Relaxed structures: InAlPAs

In InAlPAs, every P atom was replaced by N or Sb. Each began in the structure of InAlPAs, and the atoms and the lattice relaxed within its symmetry.

InAlSbAs (P3m1), relaxed in SCAN (VASP):
{"group": "P3m1", "cell": {"a": 4.32, "c": 7.099}, "sites": [["Al", "1b", "1/3", "2/3", 0.0148], ["As", "1b", "1/3", "2/3", 0.3622], ["In", "1c", "2/3", "1/3", 0.489], ["Sb", "1c", "2/3", "1/3", 0.886]]}
